Relaxed structures: CdHgAsI

Biaxial strain was applied to CdHgAsI in the (0001) plane. Positive strain is tensile. Indices refer to the conventional cell of the ordered crystal (R3m). The atoms and the rest of the lattice relaxed, so that the only stress is the imposed one.

CdHgAsI (R3m), relaxed in LDA (GPAW):
{"group": "R3m", "cell": {"a": 4.438, "c": 22.243}, "sites": [["As", "3a", 0, 0, 0.1351], ["Cd", "3a", 0, 0, 0.022], ["Hg", "3a", 0, 0, 0.4691], ["I", "3a", 0, 0, 0.6238]]}

CdHgAsI (R3m), -1% biaxial strain in the (0001) plane, relaxed in LDA (GPAW):
{"group": "R3m", "cell": {"a": 4.394, "c": 22.393}, "sites": [["As", "3a", 0, 0, 0.1348], ["Cd", "3a", 0, 0, 0.0224], ["Hg", "3a", 0, 0, 0.4694], ["I", "3a", 0, 0, 0.6235]]}

CdHgAsI (R3m), -2% biaxial strain in the (0001) plane, relaxed in LDA (GPAW):
{"group": "R3m", "cell": {"a": 4.349, "c": 22.545}, "sites": [["As", "3a", 0, 0, 0.1344], ["Cd", "3a", 0, 0, 0.0228], ["Hg", "3a", 0, 0, 0.4696], ["I", "3a", 0, 0, 0.6232]]}

CdHgAsI (R3m), -3% biaxial strain in the (0001) plane, relaxed in LDA (GPAW):
{"group": "R3m", "cell": {"a": 4.305, "c": 22.705}, "sites": [["As", "3a", 0, 0, 0.8662], ["Cd", "3a", 0, 0, 0.9769], ["Hg", "3a", 0, 0, 0.5296], ["I", "3a", 0, 0, 0.3772]]}

CdHgAsI (R3m), -3% biaxial strain in the (0001) plane, other dimensions held, relaxed in LDA (GPAW):
{"group": "R3m", "cell": {"a": 4.305, "c": 22.239}, "sites": [["As", "3a", 0, 0, 0.8641], ["Cd", "3a", 0, 0, 0.977], ["Hg", "3a", 0, 0, 0.5309], ["I", "3a", 0, 0, 0.378]]}
